Relaxed structures: Sc4SbTe3

The Sb and Te atoms of Sc4SbTe3 were arranged in different patterns on the sites that they share. All patterns used one cell of 16 atoms with 8 of these sites, and the atoms and the lattice relaxed.

Sc4SbTe3 (Fmmm), relaxed in PBEsol (VASP):
{"group": "Fmmm", "cell": {"a": 8.205, "b": 8.215, "c": 11.637}, "sites": [["Sb", "4a", 0, 0, 0], ["Sc", "8e", 0.25, 0.25, 0], ["Sc", "8i", 0, 0, 0.2435], ["Te", "4b", 0, 0, 0.5], ["Te", "8f", 0.25, 0.25, 0.25]]}

Sc4SbTe3 (Cmmm), relaxed in PBEsol (VASP):
{"group": "Cmmm", "cell": {"a": 8.234, "b": 11.631, "c": 4.103}, "sites": [["Sb", "2a", 0, 0, 0], ["Sc", "4h", 0.241, 0, 0.5], ["Sc", "4i", 0, 0.2446, 0], ["Te", "2b", 0, 0.5, 0], ["Te", "4f", 0.25, 0.25, 0.5]]}

Sc4SbTe3 (Pmmm), relaxed in PBEsol (VASP):
{"group": "Pmmm", "cell": {"a": 4.112, "b": 5.809, "c": 8.212}, "sites": [["Sb", "1a", 0, 0, 0], ["Sc", "1e", 0, 0.5, 0], ["Sc", "1g", 0, 0.5, 0.5], ["Sc", "2s", 0.5, 0, 0.2423], ["Te", "1c", 0, 0, 0.5], ["Te", "2t", 0.5, 0.5, 0.2507]]}
